Crystal record: AsAlNP (P3m1)

This crystal was modelled from GaAlNP (P3m1; itself made from AlN by substitution) by replacing Ga by As.

Structure relaxed by PBEsol in the program Quantum ESPRESSO. Relaxed separately: the machine-learned potential PET-OMat-S and PBE (VASP).

Computing times, on virtual CPUs of a shared server
Method | k-points | One run
PBEsol (Quantum ESPRESSO) | 13×13×7 | 2.5 min on 1 CPU
PBE (VASP) | 13×13×7 | not given
PET-OMat-S | n/a | under 1 s on 1 CPU
One run is the wall time to compute the 4-atom cell from scratch, at fixed geometry with those k-points, plus any analysis of its bands, orbitals and charges, which differs between methods.

A machine-learned potential finds that this structure, once disturbed, distorts and gains at least 147 meV per atom. The formation energy's elemental references include orthorhombic P.

The crystal is trigonal (P3m1). Its primitive cell in fractional coordinates:
a, b, c = 3.789, 3.789, 5.377 Å; α, β, γ = 90°, 90°, 120°
N 0.6667 0.3333 0.3938
Al 0.6667 0.3333 0.0397
P 0 0 0.8842
As 0 0 0.4423

Al has 1 N at 1.90 and 3 P at 2.34 Å; As has 3 N at 2.20 and 1 P at 2.38 Å.

At 0 K, PET-OMat-S finds it unstable, with imaginary vibration at the zone centre (down to 86i cm⁻¹). In PBEsol it is unstable against its elements.

Formation energy (eV/atom): PBEsol gives 0.023, PET-OMat-S gives 0.063, PBE gives 0.043
Volume per atom (Å³): PBEsol gives 16.72, PET-OMat-S gives 17.25, PBE gives 17.22

It has no band gap in PBEsol.